Relaxed structures from a DFT study of interstitial P in GeSe (Pnma)

They can include metastable forms and reference structures, such as a clean host or a free molecule. Learned potentials proposed many of the starting structures, and made any amorphous part.

A periodic cell (Ge24PSe24, charge -3), relaxed in r2SCAN+rVV10:
49
Lattice="0 -3.7969 -9.0978 0 -11.3908 0 -10.9665 0 -4.5489" pbc="T T T"
Ge -9.585 -6.611 -12.981
Ge -10.365 -14.231 -12.675
Ge -6.737 -12.668 -11.373
Se -9.213 -12.292 -11.415
Se -9.126 -8.504 -11.374
Se -9.419 -4.718 -11.164
Ge -6.932 -4.01 -11.143
Ge -6.673 -8.43 -10.528
Se -7.075 -6.406 -9.153
Se -3.624 -12.38 -8.961
Se -3.652 -8.586 -8.972
Se -3.712 -4.782 -9.034
Se -6.928 -10.26 -8.841
Ge -9.501 -2.841 -8.757
Se -7.045 -2.808 -8.773
Ge -9.388 -10.274 -8.568
Ge -9.512 -6.673 -8.57
Ge -4.127 -2.918 -7.408
Ge -4.035 -6.699 -7.304
Ge -3.946 -10.499 -7.235
Se -9.509 -12.349 -7.055
Se -9.478 -4.706 -6.958
Se -9.203 -8.48 -6.734
Se -1.467 -10.476 -6.65
Ge -6.656 -8.108 -6.592
Se -1.531 -6.618 -6.63
Ge -7.087 -12.398 -6.504
Ge -6.985 -4.584 -6.531
Se -1.66 -2.898 -6.511
Ge -1.045 -8.534 -4.998
Ge -1.365 -12.341 -4.864
Ge -1.396 -4.808 -4.787
Se -3.895 -12.428 -4.708
Se -7.155 -6.409 -4.693
Se -7.201 -2.824 -4.718
Se -7.951 -10.941 -4.628
P -6.279 -9.519 -4.592
Se -3.567 -8.489 -4.458
Se -3.913 -4.835 -4.466
Ge -9.516 -6.584 -4.019
Ge -4.491 -10.537 -3.151
Ge -4.374 -2.885 -2.883
Ge -4.181 -6.741 -2.715
Se -1.612 -10.448 -2.178
Se -1.62 -6.646 -2.167
Se -1.823 -2.856 -2.236
Ge -1.138 -8.617 -0.554
Ge -1.204 -4.702 -0.571
Ge -1.248 -0.926 -0.581

A periodic cell (Ge24PSe24, charge -1), relaxed in r2SCAN+rVV10:
49
Lattice="0 -3.7969 -9.0978 0 -11.3908 0 -10.9665 0 -4.5489" pbc="T T T"
Se -9.587 -12.218 -11.582
Se -9.466 -4.822 -11.626
Se -9.371 -8.496 -11.532
Ge -7.113 -12.299 -11.193
Ge -7.052 -4.66 -10.999
Ge -6.904 -8.506 -10.897
P -7.859 -2.791 -9.721
Ge -1.425 -8.576 -9.56
Se -7.199 -10.458 -9.287
Se -7.178 -6.567 -9.234
Se -3.602 -12.382 -8.993
Se -3.887 -8.589 -8.989
Se -3.656 -4.784 -8.968
Ge -9.59 -10.384 -8.566
Ge -9.585 -6.65 -8.585
Ge -9.968 -2.84 -8.518
Se -6.345 -2.797 -8.146
Ge -4.109 -10.524 -7.314
Ge -4.131 -6.675 -7.303
Ge -3.775 -2.876 -7.258
Se -9.273 -4.725 -6.95
Se -9.263 -12.319 -6.94
Se -9.189 -8.497 -6.859
Se -1.631 -10.429 -6.715
Se -1.658 -6.707 -6.683
Se -1.368 -2.888 -6.679
Ge -6.783 -4.719 -6.401
Ge -6.803 -12.313 -6.338
Ge -6.741 -8.495 -6.049
Ge -1.206 -12.323 -5.024
Ge -1.334 -8.572 -5.001
Ge -1.29 -4.813 -4.971
Se -7.111 -2.853 -4.638
Se -3.741 -12.381 -4.495
Se -3.832 -8.61 -4.469
Se -3.812 -4.772 -4.526
Se -7.233 -10.356 -4.415
Se -7.106 -6.629 -4.393
Ge -9.622 -6.559 -4.182
Ge -9.601 -2.891 -4.213
Ge -9.728 -10.394 -4.146
Ge -4.231 -2.89 -2.863
Ge -4.109 -10.523 -2.766
Ge -4.222 -6.681 -2.841
Se -1.62 -10.478 -2.208
Se -1.727 -6.629 -2.223
Se -1.756 -2.905 -2.155
Ge -1.201 -8.517 -0.593
Ge -1.242 -1.017 -0.539

A periodic cell (Ge24PSe24, charge +1), relaxed in r2SCAN+rVV10:
49
Lattice="0 -3.7969 -9.0978 0 -11.3908 0 -10.9665 0 -4.5489" pbc="T T T"
Ge -9.606 -10.296 -13.014
Ge -10.763 -13.422 -12.72
Se -9.207 -8.47 -11.371
Se -9.216 -12.14 -11.301
Se -9.053 -4.85 -11.193
Ge -6.712 -8.454 -10.797
Ge -6.613 -12.29 -10.745
Ge -6.493 -4.728 -10.62
Se -7.046 -10.346 -9.141
Se -7.005 -2.772 -9.053
Se -3.799 -12.421 -9.006
Se -3.725 -8.629 -9.043
Se -7.063 -6.656 -9.011
Se -3.796 -4.829 -8.986
Ge -9.582 -10.37 -8.774
Ge -9.539 -2.805 -8.72
Ge -9.595 -6.603 -8.567
Ge -4.121 -10.517 -7.342
Ge -4.052 -6.779 -7.306
Ge -4.001 -2.911 -7.329
Se -9.275 -12.255 -7.106
Se -9.33 -4.652 -6.953
Se -9.441 -8.533 -6.876
Se -1.641 -10.516 -6.747
Se -1.603 -6.702 -6.637
Se -1.496 -2.964 -6.597
Ge -6.8 -12.293 -6.433
Ge -7.011 -8.482 -6.283
Ge -6.85 -4.689 -6.345
Ge -1.329 -12.311 -4.974
Ge -1.391 -8.635 -5.02
Ge -1.404 -4.962 -4.76
Se -7.142 -2.77 -4.715
Se -7.283 -10.522 -4.581
Se -3.921 -8.633 -4.565
Se -7.172 -6.568 -4.621
Se -3.977 -4.735 -4.622
Se -3.826 -12.372 -4.537
P -9.3 -11.487 -4.17
Ge -9.569 -2.771 -3.985
Ge -4.351 -6.656 -3.002
Ge -4.249 -2.895 -2.881
Ge -4.152 -10.495 -2.836
Se -1.78 -6.527 -2.574
Se -1.735 -2.841 -2.284
Se -1.686 -10.435 -2.225
Ge -1.419 -8.338 -0.74
Ge -1.306 -4.801 -0.711
Ge -1.389 -0.986 -0.601

A periodic cell (Ge24PSe24, charge +3), relaxed in r2SCAN+rVV10:
49
Lattice="0 -3.7969 -9.0978 0 -11.3908 0 -10.9665 0 -4.5489" pbc="T T T"
Ge -9.656 -6.608 -13.092
Se -9.358 -12.293 -11.456
Se -9.401 -8.518 -11.413
Se -9.313 -4.685 -11.438
Ge -6.91 -12.29 -10.897
Ge -6.923 -8.4 -10.942
Ge -6.829 -4.666 -10.842
Ge -1.277 -12.257 -9.597
Ge -1.352 -8.582 -9.594
Ge -1.407 -4.967 -9.259
Se -3.809 -12.433 -9.165
Se -7.253 -10.362 -9.236
Se -3.899 -8.569 -9.199
Se -7.146 -6.588 -9.189
Se -7.147 -2.77 -9.177
Se -3.955 -4.742 -9.123
Ge -9.613 -6.583 -8.615
Ge -9.591 -2.845 -8.575
Ge -9.303 -10.496 -8.026
Ge -4.282 -10.492 -7.585
Ge -4.286 -6.677 -7.499
Ge -4.231 -2.878 -7.418
Se -1.773 -10.409 -6.991
Se -1.696 -6.529 -7.043
Se -9.238 -4.72 -6.913
Se -9.242 -8.454 -6.79
Se -1.62 -2.858 -6.78
Se -9.133 -12.44 -6.682
Ge -6.664 -8.448 -6.198
Ge -6.765 -4.673 -6.228
Ge -6.615 -12.315 -6.118
Ge -1.677 -12.243 -5.384
Ge -1.327 -8.473 -5.252
Ge -1.245 -4.816 -5.155
Se -3.762 -8.616 -4.562
Se -7.13 -6.572 -4.562
Se -3.879 -12.451 -4.49
Se -7.022 -10.351 -4.494
Se -3.694 -4.808 -4.473
Se -7.13 -2.836 -4.483
P -0.661 -10.569 -3.985
Ge -9.587 -10.411 -4.026
Ge -9.626 -6.6 -4.043
Ge -4.416 -10.478 -2.97
Ge -4.082 -6.73 -2.835
Ge -4.008 -3.013 -2.706
Se -1.595 -6.684 -2.225
Se -1.742 -10.627 -2.081
Se -1.55 -2.839 -2.105

A periodic cell (Ge24PSe24, atomic moments summing to 0.7 μB), relaxed in r2SCAN+rVV10:
49
Lattice="0 -3.7969 -9.0978 0 -11.3908 0 -10.9665 0 -4.5489" pbc="T T T"
Se -9.589 -12.226 -11.573
Se -9.461 -4.809 -11.628
Se -9.376 -8.498 -11.545
Ge -7.126 -12.282 -11.191
Ge -7.051 -4.701 -10.97
Ge -6.907 -8.517 -10.911
P -7.822 -2.782 -9.709
Ge -1.41 -8.588 -9.558
Ge -1.293 -4.795 -9.606
Se -7.218 -10.467 -9.308
Se -7.183 -6.582 -9.232
Se -3.628 -12.378 -9.015
Se -3.877 -8.605 -8.992
Se -3.717 -4.778 -8.986
Ge -9.627 -10.377 -8.568
Ge -9.608 -6.657 -8.578
Ge -9.964 -2.851 -8.481
Se -6.367 -2.728 -8.09
Ge -4.127 -10.533 -7.325
Ge -4.137 -6.686 -7.314
Ge -3.78 -2.868 -7.29
Se -9.293 -12.308 -6.929
Se -9.17 -8.503 -6.873
Se -9.262 -4.737 -6.934
Se -1.649 -10.444 -6.719
Se -1.662 -6.705 -6.707
Se -1.375 -2.891 -6.705
Ge -6.765 -4.716 -6.368
Ge -6.868 -12.276 -6.288
Ge -6.704 -8.483 -6.075
Ge -1.208 -12.333 -5.038
Ge -1.331 -8.579 -5.02
Ge -1.28 -4.819 -5.008
Se -7.103 -2.821 -4.626
Se -3.718 -12.403 -4.486
Se -3.816 -8.608 -4.473
Se -3.784 -4.769 -4.53
Se -7.196 -10.352 -4.437
Se -7.104 -6.631 -4.404
Ge -9.631 -6.571 -4.178
Ge -9.605 -2.886 -4.217
Ge -9.734 -10.398 -4.148
Ge -4.097 -10.526 -2.777
Ge -4.181 -6.674 -2.842
Ge -4.184 -2.902 -2.846
Se -1.616 -10.477 -2.202
Se -1.697 -6.636 -2.222
Se -1.722 -2.9 -2.141
Ge -1.215 -8.521 -0.58

A periodic cell (Ge24PSe24, charge +2, atomic moments summing to 0.6 μB), relaxed in r2SCAN+rVV10:
49
Lattice="0 -3.7969 -9.0978 0 -11.3908 0 -10.9665 0 -4.5489" pbc="T T T"
Se -9.389 -12.253 -11.472
Se -9.37 -4.656 -11.471
Se -9.414 -8.479 -11.425
Ge -6.941 -12.241 -10.907
Ge -6.938 -8.357 -10.932
Ge -6.891 -4.631 -10.877
Ge -1.364 -8.618 -9.608
Ge -1.312 -12.252 -9.52
Ge -1.475 -5.01 -9.256
Se -3.839 -12.425 -9.162
Se -7.277 -10.321 -9.222
Se -3.908 -8.641 -9.178
Se -7.197 -6.539 -9.194
Se -4.03 -4.819 -9.215
Se -7.187 -2.734 -9.206
Ge -9.654 -6.559 -8.568
Ge -9.623 -2.786 -8.542
Ge -9.301 -10.39 -7.965
Ge -4.209 -10.53 -7.496
Ge -4.315 -6.723 -7.548
Ge -4.289 -2.945 -7.488
Se -1.743 -6.613 -7.1
Se -1.775 -2.993 -6.989
Se -1.73 -10.5 -6.922
Se -9.245 -4.677 -6.895
Se -9.089 -12.384 -6.678
Se -9.147 -8.367 -6.715
Ge -6.75 -4.643 -6.22
Ge -6.54 -12.28 -6.075
Ge -6.587 -8.409 -6.136
Ge -1.405 -12.425 -5.287
Ge -1.325 -8.504 -5.261
Ge -1.313 -4.827 -5.303
Se -3.779 -12.456 -4.509
Se -7.014 -10.328 -4.455
Se -3.738 -8.66 -4.529
Se -7.093 -6.521 -4.519
Se -3.724 -4.865 -4.53
Se -7.129 -2.816 -4.472
Ge -9.587 -10.367 -4.063
Ge -9.619 -6.555 -4.055
Ge -9.671 -2.787 -4.032
P -0.625 -10.453 -3.902
Ge -4.286 -10.554 -2.92
Ge -4.066 -6.757 -2.835
Ge -4.028 -3.014 -2.796
Se -1.588 -6.723 -2.233
Se -1.592 -2.898 -2.131
Se -1.707 -10.577 -1.995

A periodic cell (Ge24PSe24, charge -3), relaxed in r2SCAN+rVV10:
49
Lattice="0 -3.7969 -9.0978 0 -11.3908 0 -10.9665 0 -4.5489" pbc="T T T"
Ge -9.455 -14.182 -12.986
Se -9.081 -12.194 -11.397
Se -8.987 -8.411 -11.442
Se -8.768 -4.68 -11.439
Ge -5.954 -4.988 -10.7
Ge -6.645 -12.254 -10.621
Ge -6.492 -8.459 -10.62
Ge -1.557 -12.398 -9.444
Ge -1.518 -5.053 -9.373
Se -3.812 -8.734 -9.072
Se -6.871 -10.34 -9.001
Se -7.036 -6.585 -8.975
Se -4.022 -4.955 -8.862
Se -7.186 -2.605 -8.905
Se -3.953 -12.413 -8.839
Ge -9.608 -6.466 -8.688
Ge -9.679 -2.631 -8.599
Ge -9.641 -10.237 -8.457
Se -1.385 -6.814 -7.366
Ge -4.071 -10.48 -7.202
Ge -3.938 -6.901 -7.146
Se -1.547 -3.079 -7.123
Ge -4.058 -3.034 -7.13
Se -9.391 -4.591 -6.95
Se -9.426 -12.148 -6.822
Se -1.568 -10.529 -6.776
Se -9.374 -8.325 -6.84
Ge -6.903 -12.275 -6.695
Ge -6.838 -8.323 -6.467
Ge -6.871 -4.588 -6.453
Ge -1.067 -5.011 -5.571
Ge -1.474 -8.558 -4.966
Se -3.469 -5.063 -4.968
Ge -1.505 -12.351 -4.886
Se -7.107 -10.283 -4.768
Se -7.066 -2.7 -4.8
Se -7.06 -6.466 -4.712
Se -3.95 -8.622 -4.602
Se -3.999 -12.355 -4.546
Ge -9.483 -6.499 -3.979
Ge -9.45 -2.707 -3.949
P -1.05 -10.404 -3.502
Ge -5.033 -10.395 -3.064
Ge -4.122 -6.607 -3.055
Ge -4.645 -3.037 -3.032
Se -1.746 -6.878 -2.301
Se -2.099 -2.931 -2.229
Se -2.434 -10.512 -1.801
Ge -1.426 -4.812 -0.691

A periodic cell (Ge24PSe24, charge +3), relaxed in HSE06:
49
Lattice="0 -3.7969 -9.0978 0 -11.3908 0 -10.9665 0 -4.5489" pbc="T T T"
Ge -9.646 -6.604 -13.083
Se -9.351 -12.306 -11.46
Se -9.398 -8.51 -11.414
Se -9.308 -4.69 -11.417
Ge -6.917 -12.301 -10.888
Ge -6.928 -8.404 -10.916
Ge -6.828 -4.675 -10.832
Ge -1.269 -12.249 -9.609
Ge -1.353 -8.581 -9.615
Ge -1.396 -4.964 -9.282
Se -3.788 -12.423 -9.175
Se -7.295 -10.377 -9.223
Se -3.885 -8.55 -9.209
Se -7.149 -6.588 -9.171
Se -7.147 -2.777 -9.171
Se -3.943 -4.723 -9.129
Ge -9.608 -6.588 -8.609
Ge -9.581 -2.854 -8.559
Ge -9.314 -10.522 -7.99
Ge -4.267 -10.47 -7.607
Ge -4.237 -6.658 -7.506
Ge -4.214 -2.862 -7.43
Se -1.668 -6.51 -7.071
Se -1.756 -10.393 -7.024
Se -9.254 -4.727 -6.899
Se -9.263 -8.469 -6.774
Se -1.602 -2.823 -6.759
Se -9.14 -12.459 -6.642
Ge -6.693 -8.451 -6.184
Ge -6.783 -4.676 -6.23
Ge -6.636 -12.329 -6.104
Ge -1.724 -12.208 -5.42
Ge -1.308 -8.468 -5.263
Ge -1.259 -4.817 -5.154
Se -3.752 -8.618 -4.574
Se -7.139 -6.569 -4.558
Se -3.888 -12.449 -4.482
Se -7.031 -10.363 -4.495
Se -3.694 -4.816 -4.479
Se -7.14 -2.844 -4.477
P -0.664 -10.604 -4.011
Ge -9.58 -10.42 -4.014
Ge -9.619 -6.601 -4.033
Ge -4.402 -10.455 -2.974
Ge -4.083 -6.743 -2.844
Ge -4.007 -3.024 -2.706
Se -1.596 -6.681 -2.234
Se -1.765 -10.628 -2.096
Se -1.554 -2.837 -2.111

A periodic cell (Ge24PSe24, charge +2, net moment 1 μB), relaxed in HSE06:
49
Lattice="0 -3.7969 -9.0978 0 -11.3908 0 -10.9665 0 -4.5489" pbc="T T T"
Se -9.388 -12.269 -11.474
Se -9.359 -4.659 -11.453
Se -9.41 -8.467 -11.424
Ge -6.949 -12.244 -10.892
Ge -6.941 -8.363 -10.906
Ge -6.88 -4.632 -10.868
Ge -1.375 -8.616 -9.62
Ge -1.314 -12.238 -9.53
Ge -1.479 -5.017 -9.27
Se -3.823 -12.414 -9.163
Se -7.319 -10.327 -9.207
Se -3.899 -8.636 -9.189
Se -7.195 -6.532 -9.181
Se -4.03 -4.804 -9.228
Se -7.191 -2.734 -9.203
Ge -9.641 -6.561 -8.559
Ge -9.616 -2.79 -8.531
Ge -9.318 -10.397 -7.934
Ge -4.288 -6.71 -7.569
Ge -4.189 -10.516 -7.499
Ge -4.264 -2.938 -7.501
Se -1.725 -6.609 -7.138
Se -1.755 -2.985 -7
Se -1.706 -10.492 -6.938
Se -9.256 -4.679 -6.884
Se -9.101 -12.389 -6.653
Se -9.158 -8.373 -6.691
Ge -6.766 -4.651 -6.212
Ge -6.576 -12.287 -6.06
Ge -6.617 -8.417 -6.115
Ge -1.411 -12.422 -5.317
Ge -1.326 -8.499 -5.275
Ge -1.314 -4.834 -5.324
Se -3.766 -12.461 -4.511
Se -7.025 -10.339 -4.451
Se -3.734 -8.663 -4.536
Se -7.108 -6.522 -4.51
Se -3.711 -4.871 -4.538
Se -7.138 -2.82 -4.466
Ge -9.582 -10.378 -4.051
Ge -9.621 -6.555 -4.04
Ge -9.658 -2.781 -4.021
P -0.638 -10.472 -3.923
Ge -4.267 -10.547 -2.928
Ge -4.063 -6.761 -2.845
Ge -4.026 -3.012 -2.806
Se -1.587 -6.715 -2.241
Se -1.596 -2.889 -2.134
Se -1.722 -10.573 -2.001

A periodic cell (Ge24PSe24, charge +1), relaxed in HSE06:
49
Lattice="0 -3.7969 -9.0978 0 -11.3908 0 -10.9665 0 -4.5489" pbc="T T T"
Ge -9.571 -6.598 -13.059
Ge -9.612 -10.321 -13.003
Ge -10.741 -13.435 -12.725
Se -9.227 -12.153 -11.277
Se -9.208 -8.495 -11.349
Se -9.054 -4.864 -11.194
Ge -6.723 -8.457 -10.783
Ge -6.642 -12.296 -10.735
Ge -6.52 -4.731 -10.62
Se -7.045 -10.35 -9.128
Se -3.705 -8.639 -9.061
Se -3.809 -12.425 -9.017
Se -7.079 -6.646 -9.006
Se -3.791 -4.837 -8.993
Se -7.003 -2.777 -9.039
Ge -9.567 -10.371 -8.759
Ge -9.523 -2.813 -8.706
Ge -9.6 -6.596 -8.565
Ge -4.111 -10.519 -7.355
Ge -4.049 -6.789 -7.325
Ge -4.007 -2.916 -7.345
Se -9.256 -12.259 -7.095
Se -9.431 -8.521 -6.889
Se -9.311 -4.658 -6.939
Se -1.64 -10.512 -6.754
Se -1.619 -6.692 -6.636
Se -1.504 -2.946 -6.609
Ge -6.796 -12.293 -6.416
Ge -7.007 -8.471 -6.285
Ge -6.838 -4.687 -6.329
Ge -1.332 -12.309 -4.979
Ge -1.399 -8.627 -5.028
Ge -1.429 -4.942 -4.774
Se -7.153 -2.766 -4.699
Se -7.292 -10.515 -4.586
Se -3.912 -8.629 -4.572
Se -7.185 -6.568 -4.61
Se -3.993 -4.732 -4.625
Se -3.82 -12.361 -4.541
P -9.294 -11.489 -4.157
Ge -4.327 -6.652 -3.013
Ge -4.24 -2.883 -2.887
Ge -4.139 -10.483 -2.84
Se -1.764 -6.526 -2.606
Se -1.741 -2.833 -2.301
Se -1.692 -10.424 -2.228
Ge -1.423 -8.324 -0.734
Ge -1.3 -4.801 -0.738
Ge -1.392 -0.979 -0.604

A periodic cell (Ge24PSe24, net moment 1 μB), relaxed in HSE06:
49
Lattice="0 -3.7969 -9.0978 0 -11.3908 0 -10.9665 0 -4.5489" pbc="T T T"
Se -9.592 -12.226 -11.581
Se -9.455 -4.809 -11.629
Se -9.373 -8.493 -11.531
Ge -7.137 -12.274 -11.187
Ge -7.051 -4.706 -10.97
Ge -6.904 -8.511 -10.913
P -7.83 -2.769 -9.704
Ge -1.402 -8.592 -9.552
Ge -1.295 -4.803 -9.612
Se -7.237 -10.46 -9.315
Se -7.195 -6.576 -9.232
Se -3.611 -12.396 -9.011
Se -3.866 -8.609 -8.999
Se -3.708 -4.768 -8.987
Ge -9.628 -10.381 -8.563
Ge -9.607 -6.656 -8.562
Ge -9.965 -2.846 -8.473
Se -6.38 -2.722 -8.079
Ge -4.115 -10.539 -7.341
Ge -4.125 -6.687 -7.324
Ge -3.773 -2.874 -7.286
Se -9.304 -12.315 -6.924
Se -9.174 -8.511 -6.865
Se -9.258 -4.722 -6.941
Se -1.653 -10.443 -6.716
Se -1.659 -6.697 -6.716
Se -1.361 -2.899 -6.711
Ge -6.775 -4.719 -6.353
Ge -6.892 -12.266 -6.268
Ge -6.715 -8.481 -6.075
Ge -1.22 -12.332 -5.05
Ge -1.337 -8.571 -5.028
Ge -1.277 -4.829 -5.016
Se -7.122 -2.818 -4.623
Se -3.704 -12.396 -4.494
Se -3.813 -8.622 -4.49
Se -3.766 -4.777 -4.529
Se -7.215 -10.338 -4.429
Se -7.117 -6.638 -4.398
Ge -9.633 -6.557 -4.168
Ge -9.613 -2.895 -4.208
Ge -9.735 -10.399 -4.144
Ge -4.164 -6.689 -2.857
Ge -4.165 -2.902 -2.86
Ge -4.084 -10.528 -2.786
Se -1.611 -10.479 -2.196
Se -1.695 -6.627 -2.22
Se -1.711 -2.912 -2.145
Ge -1.213 -8.515 -0.584

A periodic cell (Ge24PSe24, charge -1), relaxed in HSE06:
49
Lattice="0 -3.7969 -9.0978 0 -11.3908 0 -10.9665 0 -4.5489" pbc="T T T"
Se -9.596 -12.209 -11.589
Se -9.459 -4.824 -11.633
Se -9.374 -8.493 -11.517
Ge -7.135 -12.289 -11.181
Ge -7.056 -4.66 -10.992
Ge -6.909 -8.499 -10.896
P -7.868 -2.78 -9.711
Ge -1.418 -8.578 -9.564
Se -7.21 -10.448 -9.288
Se -7.189 -6.562 -9.227
Se -3.589 -12.4 -8.994
Se -3.872 -8.601 -8.992
Se -3.647 -4.769 -8.97
Ge -9.587 -10.389 -8.554
Ge -9.588 -6.648 -8.575
Ge -9.979 -2.84 -8.527
Se -6.351 -2.801 -8.134
Ge -4.098 -10.534 -7.33
Ge -4.117 -6.676 -7.322
Ge -3.762 -2.88 -7.254
Se -9.264 -4.708 -6.968
Se -9.264 -12.342 -6.946
Se -9.191 -8.499 -6.853
Se -1.636 -10.421 -6.719
Se -1.658 -6.708 -6.69
Se -1.351 -2.896 -6.667
Ge -6.792 -4.72 -6.379
Ge -6.812 -12.307 -6.329
Ge -6.751 -8.49 -6.049
Ge -1.221 -12.312 -5.036
Ge -1.338 -8.57 -5.003
Ge -1.289 -4.83 -4.976
Se -7.124 -2.842 -4.634
Se -3.73 -12.389 -4.502
Se -3.831 -8.618 -4.485
Se -3.797 -4.773 -4.531
Se -7.244 -10.338 -4.404
Se -7.123 -6.641 -4.38
Ge -9.631 -6.541 -4.175
Ge -9.604 -2.903 -4.209
Ge -9.726 -10.393 -4.14
Ge -4.204 -6.686 -2.858
Ge -4.218 -2.893 -2.872
Ge -4.096 -10.529 -2.782
Se -1.617 -10.48 -2.2
Se -1.727 -6.629 -2.217
Se -1.749 -2.906 -2.159
Ge -1.2 -8.515 -0.592
Ge -1.243 -1.021 -0.541

A periodic cell (Ge24PSe24, charge -3), relaxed in HSE06:
49
Lattice="0 -3.7969 -9.0978 0 -11.3908 0 -10.9665 0 -4.5489" pbc="T T T"
Ge -9.57 -6.602 -12.968
Ge -10.35 -14.248 -12.663
Ge -6.764 -12.663 -11.387
Se -9.237 -12.314 -11.425
Se -9.133 -8.509 -11.364
Se -9.421 -4.71 -11.161
Ge -6.944 -3.983 -11.13
Ge -6.692 -8.43 -10.505
Se -7.084 -6.403 -9.142
Se -3.607 -12.377 -8.951
Se -3.648 -8.586 -8.974
Se -3.683 -4.781 -9.041
Se -6.941 -10.266 -8.836
Se -7.058 -2.831 -8.769
Ge -9.511 -2.863 -8.743
Ge -9.5 -6.673 -8.554
Ge -9.387 -10.272 -8.548
Ge -4.122 -2.925 -7.413
Ge -4.017 -6.681 -7.318
Ge -3.97 -10.499 -7.244
Se -9.519 -12.358 -7.058
Se -9.481 -4.709 -6.942
Se -9.194 -8.47 -6.727
Se -1.486 -10.469 -6.646
Ge -6.671 -8.095 -6.559
Se -1.519 -6.62 -6.642
Ge -7.104 -12.409 -6.507
Ge -6.994 -4.612 -6.522
Se -1.663 -2.893 -6.499
Ge -1.062 -8.53 -5.005
Ge -1.361 -12.322 -4.873
Ge -1.36 -4.817 -4.8
Se -3.876 -12.426 -4.718
Se -7.149 -6.431 -4.665
Se -7.199 -2.836 -4.724
Se -7.965 -10.96 -4.637
P -6.292 -9.526 -4.583
Se -3.58 -8.473 -4.483
Se -3.869 -4.826 -4.451
Ge -9.516 -6.595 -4.006
Ge -4.481 -10.525 -3.194
Ge -4.337 -2.862 -2.897
Ge -4.175 -6.739 -2.728
Se -1.612 -10.433 -2.183
Se -1.625 -6.648 -2.183
Se -1.81 -2.848 -2.246
Ge -1.149 -8.594 -0.56
Ge -1.217 -4.708 -0.589
Ge -1.239 -0.926 -0.601

A periodic cell (Ge24PSe24, charge -3), relaxed in HSE06:
49
Lattice="0 -3.7969 -9.0978 0 -11.3908 0 -10.9665 0 -4.5489" pbc="T T T"
Ge -9.438 -14.183 -12.968
Se -9.054 -12.206 -11.369
Se -8.984 -8.407 -11.441
Se -8.768 -4.688 -11.441
Ge -5.942 -5.01 -10.698
Ge -6.627 -12.244 -10.582
Ge -6.509 -8.46 -10.614
Ge -1.578 -12.388 -9.44
Ge -1.543 -5.046 -9.373
Se -3.807 -8.74 -9.07
Se -6.868 -10.331 -8.98
Se -7.021 -6.584 -8.976
Se -4.033 -4.948 -8.86
Se -7.15 -2.614 -8.884
Se -3.967 -12.413 -8.835
Ge -9.572 -6.465 -8.692
Ge -9.637 -2.635 -8.605
Ge -9.632 -10.238 -8.47
Se -1.389 -6.811 -7.388
Ge -4.076 -10.477 -7.205
Ge -3.922 -6.897 -7.159
Se -1.572 -3.077 -7.135
Ge -4.07 -3.028 -7.133
Se -9.379 -4.594 -6.952
Se -9.358 -8.322 -6.854
Se -9.417 -12.143 -6.834
Se -1.589 -10.528 -6.761
Ge -6.9 -12.277 -6.681
Ge -6.84 -8.335 -6.458
Ge -6.878 -4.589 -6.454
Ge -1.074 -5.019 -5.604
Ge -1.497 -8.567 -4.978
Se -3.457 -5.069 -4.984
Ge -1.526 -12.344 -4.876
Se -7.102 -10.283 -4.765
Se -7.08 -2.699 -4.804
Se -7.074 -6.47 -4.717
Se -3.968 -8.608 -4.61
Se -4.016 -12.353 -4.534
Ge -9.453 -2.707 -3.953
Ge -9.468 -6.516 -3.949
P -1.055 -10.396 -3.506
Ge -5.013 -10.384 -3.077
Ge -4.128 -6.593 -3.073
Ge -4.633 -3.045 -3.037
Se -1.763 -6.884 -2.306
Se -2.127 -2.922 -2.212
Se -2.426 -10.502 -1.805
Ge -1.442 -4.82 -0.707

A periodic cell (Ge24PSe24, charge +3), relaxed in DD-RSH-CAM:
49
Lattice="0 -3.7969 -9.0978 0 -11.3908 0 -10.9665 0 -4.5489" pbc="T T T"
Ge -9.661 -6.602 -13.091
Se -9.355 -12.298 -11.452
Se -9.396 -8.512 -11.421
Se -9.308 -4.688 -11.423
Ge -6.904 -12.3 -10.898
Ge -6.92 -8.393 -10.918
Ge -6.819 -4.664 -10.838
Ge -1.261 -12.255 -9.599
Ge -1.344 -8.583 -9.608
Ge -1.396 -4.959 -9.26
Se -3.793 -12.428 -9.173
Se -7.269 -10.376 -9.231
Se -3.887 -8.557 -9.207
Se -7.143 -6.573 -9.169
Se -7.15 -2.774 -9.168
Se -3.954 -4.74 -9.135
Ge -9.621 -6.593 -8.618
Ge -9.595 -2.847 -8.561
Ge -9.308 -10.501 -8.003
Ge -4.281 -10.48 -7.599
Ge -4.268 -6.669 -7.507
Ge -4.229 -2.878 -7.431
Se -1.681 -6.53 -7.06
Se -1.764 -10.403 -7.015
Se -9.238 -4.733 -6.912
Se -9.248 -8.453 -6.772
Se -1.617 -2.845 -6.78
Se -9.122 -12.444 -6.658
Ge -6.672 -8.439 -6.181
Ge -6.765 -4.668 -6.229
Ge -6.612 -12.332 -6.104
Ge -1.696 -12.233 -5.407
Ge -1.319 -8.47 -5.264
Ge -1.246 -4.816 -5.161
Se -3.763 -8.606 -4.57
Se -7.138 -6.555 -4.551
Se -3.889 -12.465 -4.49
Se -7.025 -10.362 -4.499
Se -3.694 -4.821 -4.485
Se -7.14 -2.845 -4.468
P -0.671 -10.582 -4
Ge -9.588 -10.412 -4.016
Ge -9.633 -6.603 -4.038
Ge -4.417 -10.471 -2.982
Ge -4.091 -6.735 -2.835
Ge -4.014 -3.027 -2.711
Se -1.596 -6.688 -2.232
Se -1.759 -10.629 -2.081
Se -1.56 -2.826 -2.098
